Relaxed structures: RuNiGeSi

Films of RuNiGeSi with (001) faces were cut to different thicknesses. Each has the bulk's composition, and bare surfaces. Indices refer to the conventional cell of the ordered crystal (P21). The in-plane lattice was held at the bulk's, and all atoms relaxed.

RuNiGeSi (P21), relaxed in r2SCAN (VASP):
{"group": "P2_1", "cell": {"a": 4.635, "b": 4.747, "c": 4.635, "beta": 90.5}, "sites": [["Ge", "2a", 0.1531, 0.1592, 0.5945], ["Ni", "2a", 0.1377, 0.3612, 0.0998], ["Ru", "2a", 0.3584, 0.6418, 0.63], ["Si", "2a", 0.3354, 0.8378, 0.096]]}

The (001) surface of RuNiGeSi (P21), 4.6 Å film, relaxed in r2SCAN (VASP):
8
Lattice="4.7462 0 0 0 4.6358 0 0 0 16.3016" pbc="T T F"
Ru 0.801 1.763 6.673
Si 1.46 4.078 6.695
Ge 3.2 1.903 7.264
Ni 4.031 4.209 7.517
Ni 1.658 0.349 8.784
Ge 0.827 2.656 9.037
Si 3.833 0.481 9.607
Ru 3.175 2.796 9.629

The (001) surface of RuNiGeSi (P21), 4.6 Å film, relaxed in PBEsol (VASP):
8
Lattice="4.7225 0 0 0 4.6263 0 0 0 16.3016" pbc="T T F"
Ru 0.791 1.752 6.685
Si 1.473 4.065 6.704
Ge 3.174 1.901 7.258
Ni 4.006 4.202 7.501
Ni 1.645 0.347 8.8
Ge 0.813 2.648 9.044
Si 3.835 0.484 9.598
Ru 3.153 2.797 9.617

The (001) surface of RuNiGeSi (P21), 9.3 Å film, relaxed in r2SCAN (VASP):
16
Lattice="4.7462 0 0 0 4.6358 0 0 0 20.9276" pbc="T T F"
Ru 0.767 1.788 6.625
Si 1.453 4.12 6.675
Ge 3.168 1.888 7.236
Ni 4.026 4.19 7.553
Ni 1.749 0.409 8.802
Ge 0.767 2.709 8.875
Si 3.983 0.416 9.706
Ru 3.072 2.852 9.777
Ru 0.699 1.668 11.15
Si 1.609 4.103 11.221
Ge 3.14 1.811 12.052
Ni 4.122 4.111 12.126
Ni 1.653 0.329 13.374
Ge 0.795 2.631 13.691
Si 3.826 0.399 14.252
Ru 3.14 2.732 14.302

The (001) surface of RuNiGeSi (P21), 9.3 Å film, relaxed in PBEsol (VASP):
16
Lattice="4.7225 0 0 0 4.6263 0 0 0 20.9276" pbc="T T F"
Ru 0.76 1.775 6.641
Si 1.466 4.104 6.683
Ge 3.145 1.884 7.242
Ni 3.996 4.184 7.544
Ni 1.734 0.407 8.822
Ge 0.757 2.704 8.883
Si 3.97 0.416 9.706
Ru 3.061 2.839 9.771
Ru 0.7 1.671 11.156
Si 1.609 4.095 11.222
Ge 3.118 1.807 12.045
Ni 4.095 4.103 12.106
Ni 1.635 0.326 13.383
Ge 0.784 2.626 13.685
Si 3.828 0.406 14.245
Ru 3.121 2.736 14.286

The (001) surface of RuNiGeSi (P21), 13.9 Å film, relaxed in r2SCAN (VASP):
24
Lattice="4.7462 0 0 0 4.6358 0 0 0 25.5537" pbc="T T F"
Ru 0.762 1.782 6.617
Si 1.448 4.116 6.667
Ge 3.163 1.881 7.236
Ni 4.023 4.181 7.55
Ni 1.748 0.41 8.785
Ge 0.762 2.708 8.869
Si 3.967 0.419 9.698
Ru 3.06 2.855 9.784
Ru 0.69 1.654 11.13
Si 1.628 4.129 11.22
Ge 3.136 1.809 12.065
Ni 4.09 4.109 12.127
Ni 1.717 0.371 13.427
Ge 0.763 2.672 13.488
Si 4.001 0.352 14.333
Ru 3.063 2.827 14.424
Ru 0.687 1.626 15.769
Si 1.594 4.062 15.855
Ge 3.135 1.773 16.685
Ni 4.121 4.07 16.768
Ni 1.65 0.3 18.004
Ge 0.79 2.6 18.318
Si 3.821 0.365 18.887
Ru 3.135 2.699 18.936

The (001) surface of RuNiGeSi (P21), 13.9 Å film, relaxed in PBEsol (VASP):
24
Lattice="4.7225 0 0 0 4.6263 0 0 0 25.5537" pbc="T T F"
Ru 0.756 1.769 6.635
Si 1.463 4.098 6.679
Ge 3.142 1.876 7.249
Ni 3.994 4.175 7.545
Ni 1.731 0.406 8.811
Ge 0.752 2.7 8.88
Si 3.955 0.417 9.702
Ru 3.051 2.841 9.784
Ru 0.692 1.656 11.141
Si 1.621 4.117 11.221
Ge 3.117 1.804 12.066
Ni 4.06 4.103 12.115
Ni 1.699 0.369 13.439
Ge 0.756 2.668 13.488
Si 3.982 0.355 14.333
Ru 3.054 2.816 14.413
Ru 0.689 1.631 15.77
Si 1.594 4.055 15.851
Ge 3.113 1.772 16.674
Ni 4.092 4.066 16.743
Ni 1.633 0.297 18.009
Ge 0.781 2.596 18.305
Si 3.824 0.374 18.875
Ru 3.118 2.703 18.918
